Relaxed structures: CoPtGeSi

In CoPtGeSi, one Co atom in 8 was replaced by Fe, Ni or Ga. All runs used one cell of 32 atoms, in which the atoms and the lattice relaxed.

CoPtGeSi (Pmc21), relaxed in r2SCAN:
{"group": "Pmc2_1", "cell": {"a": 3.46, "b": 5.991, "c": 5.34}, "sites": [["Co", "2b", 0.5, 0.4525, 0.5046], ["Ge", "2a", 0, 0.3556, 0.8141], ["Pt", "2a", 0, 0.0583, 0.4981], ["Si", "2b", 0.5, 0.1937, 0.1831]]}

CoPtGeSi (Pmc21), relaxed in PBEsol:
{"group": "Pmc2_1", "cell": {"a": 3.448, "b": 5.955, "c": 5.329}, "sites": [["Co", "2b", 0.5, 0.4492, 0.5069], ["Ge", "2a", 0, 0.3583, 0.8133], ["Pt", "2a", 0, 0.0583, 0.4972], ["Si", "2b", 0.5, 0.1935, 0.1826]]}

Fe substituting for Co in CoPtGeSi (Pmc21), 1 in 8, relaxed in r2SCAN:
32
Lattice="0 6.0234 5.3576 0 -6.0221 5.3561 6.861 0.0007 5.3569" pbc="T T T"
Ge 0.02 3.898 3.673
Si 1.715 1.187 4.363
Co 1.715 -2.73 5.306
Pt 0.024 -0.347 5.367
Pt 3.407 -0.347 5.367
Co 1.715 3.294 5.358
Pt 0.014 5.676 5.366
Ge 0.014 -3.888 6.354
Ge 3.417 -3.888 6.354
Ge 3.433 2.134 6.36
Si 5.139 -1.178 7.045
Si 1.715 -1.193 7.074
Si 1.715 4.853 7.064
Pt 3.452 -5.686 8.042
Fe 1.715 -3.303 8.009
Co 5.126 -3.295 8.013
Pt 6.84 0.337 8.042
Pt 3.449 0.361 8.045
Co 1.715 2.736 8.01
Co 5.165 2.728 8.014
Ge 3.41 -2.124 9.029
Ge 6.85 -2.13 9.026
Ge 3.441 3.893 9.027
Si 5.144 -4.851 9.742
Si 1.715 1.181 9.713
Si 5.147 1.172 9.743
Co 5.147 -2.728 10.689
Pt 3.417 -0.346 10.722
Co 5.145 3.295 10.69
Ge 6.858 2.135 11.717
Si 5.153 -1.178 12.402
Pt 6.842 0.361 13.402

Fe substituting for Co in CoPtGeSi (Pmc21), 1 in 8, relaxed in PBEsol:
32
Lattice="0 5.9893 5.3454 0 -5.988 5.3439 6.8384 0.0007 5.3446" pbc="T T T"
Ge 0.019 3.861 3.671
Si 1.71 1.179 4.354
Co 1.71 -2.694 5.284
Co 1.71 3.295 5.333
Pt 0.024 -0.345 5.359
Pt 3.396 -0.345 5.359
Pt 0.013 5.645 5.359
Ge 0.012 -3.851 6.342
Ge 3.407 -3.851 6.342
Ge 3.423 2.138 6.351
Si 5.121 -1.172 7.03
Si 1.71 -1.184 7.06
Si 1.71 4.828 7.051
Pt 3.442 -5.655 8.028
Fe 1.71 -3.302 7.979
Co 5.107 -3.296 7.983
Pt 6.816 0.334 8.028
Pt 3.436 0.357 8.032
Co 1.71 2.702 7.98
Co 5.15 2.692 7.984
Ge 3.4 -2.127 9.015
Ge 6.827 -2.133 9.01
Ge 3.431 3.855 9.011
Si 5.127 -4.824 9.722
Si 1.71 1.173 9.694
Si 5.131 1.165 9.723
Co 5.129 -2.692 10.652
Pt 3.406 -0.343 10.703
Co 5.129 3.296 10.653
Ge 6.835 2.138 11.695
Si 5.137 -1.171 12.375
Pt 6.821 0.357 13.376

Ni substituting for Co in CoPtGeSi (Pmc21), 1 in 8, relaxed in r2SCAN:
32
Lattice="0 5.9696 5.3488 0 -5.9694 5.3485 6.9458 0.0001 5.3486" pbc="T T T"
Pt 0.024 0.358 2.687
Ge 0.004 -2.136 3.668
Si 1.736 1.127 4.402
Co 1.736 -2.691 5.344
Co 1.736 3.279 5.302
Pt 3.5 -0.358 5.356
Ge 3.489 -3.853 6.325
Ge 0.001 2.133 6.342
Ge 3.471 2.133 6.342
Si 1.736 -1.116 7.004
Si 1.736 4.807 7.04
Si 5.213 -1.147 7.054
Pt 3.449 -5.612 8.036
Ni 1.736 -3.285 7.995
Co 5.204 -3.274 7.996
Pt 0.013 0.348 8.033
Pt 3.46 0.348 8.033
Co 1.736 2.685 7.999
Co 5.215 2.695 7.997
Ge 3.494 -2.119 9.031
Ge 3.469 3.833 9.017
Ge 6.925 3.85 9.031
Si 5.205 -4.812 9.708
Si 1.736 1.151 9.731
Si 5.214 1.158 9.708
Co 5.208 -2.691 10.675
Pt 6.919 -0.358 10.705
Pt 3.486 -0.349 10.713
Co 5.211 3.279 10.675
Pt 6.932 5.621 10.713
Ge 6.93 -3.853 11.673
Si 5.205 -1.147 12.403

Ni substituting for Co in CoPtGeSi (Pmc21), 1 in 8, relaxed in PBEsol:
32
Lattice="0 5.9346 5.3449 0 -5.935 5.3453 6.9095 -0.0002 5.3451" pbc="T T T"
Pt 0.029 0.357 2.691
Ge 0.005 -2.139 3.671
Si 1.727 1.119 4.406
Co 1.727 -2.656 5.328
Co 1.727 3.279 5.287
Pt 3.488 -0.357 5.358
Ge 3.471 -3.817 6.323
Ge 0.002 2.135 6.341
Ge 3.453 2.135 6.341
Si 1.727 -1.112 7.002
Si 1.727 4.776 7.035
Si 5.188 -1.139 7.056
Pt 3.426 -5.578 8.036
Ni 1.727 -3.291 7.978
Co 5.178 -3.274 7.979
Pt 0.015 0.348 8.033
Pt 3.44 0.348 8.033
Co 1.727 2.649 7.983
Co 5.186 2.66 7.979
Ge 3.473 -2.121 9.025
Ge 3.449 3.796 9.016
Ge 6.892 3.813 9.024
Si 5.177 -4.782 9.702
Si 1.727 1.143 9.73
Si 5.187 1.152 9.701
Co 5.18 -2.655 10.656
Pt 6.876 -0.357 10.703
Pt 3.472 -0.349 10.711
Co 5.184 3.28 10.656
Pt 6.892 5.586 10.71
Ge 6.893 -3.817 11.668
Si 5.176 -1.139 12.401

Ga substituting for Co in CoPtGeSi (Pmc21), 1 in 8, relaxed in r2SCAN:
32
Lattice="0 5.9739 5.4092 0 -5.964 5.3983 6.9962 0.005 5.4037" pbc="T T T"
Pt 0.072 0.372 2.715
Ge 0.013 -2.165 3.72
Si 1.749 1.024 4.599
Pt 3.586 -0.384 5.402
Co 1.749 3.262 5.361
Co 1.749 -2.708 5.458
Ge 0.008 2.178 6.436
Ge 3.49 2.178 6.436
Si 1.749 -0.974 6.983
Si 5.261 -1.134 7.136
Si 1.749 4.784 7.111
Ga 1.749 -3.35 8.043
Pt 3.426 -5.592 8.113
Co 5.238 -3.267 8.065
Pt 0.001 0.382 8.119
Pt 3.497 0.382 8.119
Co 1.749 2.675 8.111
Co 5.256 2.702 8.071
Ge 3.588 -2.046 9.132
Ge 3.485 3.809 9.129
Ge 6.906 3.922 9.138
Si 5.213 -4.791 9.767
Si 1.749 1.15 9.842
Si 5.282 1.178 9.772
Co 5.212 -2.66 10.779
Pt 6.908 -0.379 10.806
Pt 3.532 -0.339 10.844
Co 5.282 3.309 10.785
Pt 6.963 5.63 10.85
Ge 6.886 -3.888 11.7
Ge 3.608 2.081 11.705
Si 5.234 -1.129 12.54

Ga substituting for Co in CoPtGeSi (Pmc21), 1 in 8, relaxed in PBEsol:
32
Lattice="0 5.9375 5.3991 0 -5.9289 5.3895 6.967 0.0043 5.3943" pbc="T T T"
Pt 0.085 0.375 2.719
Ge 0.01 -2.172 3.72
Si 1.742 1.017 4.605
Co 1.742 3.261 5.334
Co 1.742 -2.676 5.44
Pt 3.578 -0.387 5.401
Ge 0.007 2.181 6.43
Ge 3.477 2.181 6.43
Si 1.742 -0.963 6.979
Si 5.245 -1.123 7.132
Si 1.742 4.751 7.101
Ga 1.742 -3.361 8.001
Co 5.208 -3.264 8.04
Co 5.242 2.669 8.045
Pt 3.399 -5.554 8.108
Pt 3.486 0.384 8.112
Co 1.742 2.641 8.085
Ge 3.562 -2.046 9.113
Ge 3.474 3.766 9.119
Ge 6.889 3.887 9.118
Si 5.186 -4.766 9.75
Si 1.742 1.14 9.829
Si 5.264 1.167 9.755
Co 5.183 -2.627 10.749
Pt 6.873 -0.382 10.795
Pt 3.512 -0.342 10.833
Co 5.267 3.306 10.754
Pt 6.939 5.591 10.838
Ge 6.846 -3.854 11.674
Ge 3.605 2.08 11.679
Si 5.206 -1.119 12.526
Pt 6.965 0.389 13.506
